SnSi3S6 (R3)

SnSi3S6 was modelled from Ge2O3 (R-3) by replacing O by S, then replacing Ge by Si, then replacing 25% of the Si by Sn in an ordered pattern.

The geometry is from rev-vdW-DF2 (VASP, 450 eV cutoff) under symmetry constraints. Single-point runs followed with G0W0@HSE06 (VASP). Values from r2SCAN+rVV10 (VASP) follow a separate relaxation.

Computing times, on virtual CPUs of a shared AMD EPYC server
Method | k-points | One run
rev-vdW-DF2 (VASP) | 5×5×5 | 2.2 min on 2 CPUs
r2SCAN+rVV10 (VASP) | 5×5×5 | 3.4 min on 6 CPUs
DSH (VASP) | 3×3×3 | 1.7 min on 16 CPUs
HSE06 (VASP) | 3×3×3 | 90 s on 16 CPUs
G0W0@HSE06 (VASP) | 3×3×3 | 41 min on 16 CPUs
One run is the wall time to compute the 10-atom cell from scratch, at fixed geometry with those k-points, plus any analysis of its bands, orbitals and charges, which differs between methods. One run of DSH (VASP) leaves out the run for its permittivity. Semilocal runs correct the energies, forces and stresses of HSE06 (VASP) for a coarse k-mesh, and a single run's time leaves them out.

The G0W0@HSE06 k-mesh misses a band edge, which was reached by a step of 0.31 eV along the rev-vdW-DF2 bands. The formation energy's elemental references include the S8 molecule.

The crystal is trigonal (R3). Its primitive cell in extended XYZ format, in Å:
10
Lattice="-5.9553 0 0 2.9776 -5.1574 0 2.9776 1.7191 6.9496" pbc="T T T"
S 2.302 -3.427 5.653
S -2.135 -0.012 1.392
S 1.836 -0.279 5.653
S -1.92 -3.302 1.392
S -1.16 -1.451 5.653
S 1.078 -1.844 1.392
Sn 0 -3.438 4.291
Si 0 0 2.359
Si 0 -3.438 0.023
Si 0 0 6.94

Property | Method and value
Band gap (eV) | rev-vdW-DF2 gives 0.77, G0W0@HSE06 gives 1.73, r2SCAN+rVV10 gives 1.04
Formation energy (eV/atom) | rev-vdW-DF2 gives −0.439, r2SCAN+rVV10 gives −0.432
Volume per atom (Å³) | rev-vdW-DF2 gives 21.34, r2SCAN+rVV10 gives 21.52
Harmonic-mean electron mass (m_e) | rev-vdW-DF2 gives 0.720, r2SCAN+rVV10 gives 0.705

In rev-vdW-DF2 the gap is indirect; the valence edge is mainly S p; the conduction edge is mainly S p and Si s. Local-orbital LDA in the program SIESTA disagrees on the formation energy, giving −0.608 eV/atom. AK13 in the program VASP disagrees on the harmonic-mean electron mass, giving 0.934 m_e.